Monoclinic C7H4Br2S from first principles

C7H4Br2S was built from C7H4Br2O (P21/m) by replacing O by S.

We optimised the atoms and lattice with plane-wave r2SCAN+D3(BJ) in our DFT code, keeping the symmetry. For comparison we relaxed it with the hybrid HSE06+D3(BJ) (our DFT code) and rVV10 (our DFT code).

Computing times, on virtual CPUs of a shared AMD EPYC server
Method | k-points | One run
r2SCAN+D3(BJ) (our DFT code) | 5×2×3 | 66 s on 1 CPU
r2SCAN+D3(BJ) (VASP) | 5×2×3 | not given
rVV10 (our DFT code) | 5×2×3 | 39 s on 1 CPU
mTASK (VASP) | 5×2×3 | not given
r2SCAN+rVV10 (our DFT code) | 5×2×3 | 78 s on 4 CPUs
RS-DDH (VASP) | 3×1×2 | not given
HSE06+D3(BJ) (our DFT code) | 4×2×3 | 1.8 min on 2 CPUs
One run is the wall time to compute the 28-atom cell from scratch, at fixed geometry with those k-points, plus any analysis of its bands, orbitals and charges, which differs between methods. One run of RS-DDH (VASP) leaves out the run for its permittivity. Semilocal runs correct the energies, forces and stresses of HSE06+D3(BJ) (our DFT code) for a coarse k-mesh, and a single run's time leaves them out.

The formation energy's elemental references include the Br2 molecule, diamond-cubic C and the S8 molecule. HSE06+D3(BJ) (our DFT code): In tests on layered crystals, this functional made a layer's own lattice about 1% too small, and put the layers about 3% too close. The HSE06+D3(BJ) k-mesh is coarse, which can put its gap about 0.05 eV off.

Method | Band gap (eV) | Formation energy (eV/atom) | Volume per atom (Å³) | Bulk modulus (GPa)
r2SCAN+D3(BJ) | 1.43 | 0.081 | 13.92 | n/a
HSE06+D3(BJ) | 2.16 | 0.121 | 13.91 | n/a
rVV10 | 1.16 | 0.031 | 13.80 | 15

In r2SCAN+D3(BJ) the gap is nearly direct; the valence edge is mainly S p; the conduction edge is mainly C p and S p. The hybrid RS-DDH in the program VASP disagrees on the band gap, giving 2.90 eV.

At 0 K, rVV10 finds no imaginary vibration at the zone centre, though the machine-learned potential SevenNet-0+D3(BJ) finds it unstable against strain. In r2SCAN+D3(BJ) it is unstable against its elements.

{"space_group": "P21/m (No. 11)", "abc_angstrom": [4.013, 14.034, 6.954], "angles": [90, 95.79, 90], "sites": [["H", "4f", 0.3934, 0.066, 0.4487], ["H", "4f", 0.5417, 0.1658, 0.2078], ["C", "2e", 0.1338, 0.25, 0.7341], ["C", "4f", 0.228, 0.1612, 0.6477], ["C", "4f", 0.3607, 0.1409, 0.4776], ["C", "4f", 0.4556, 0.2012, 0.3322], ["S", "2e", 0.0691, 0.75, 0.068], ["Br", "4f", 0.1498, 0.049, 0.7907]]}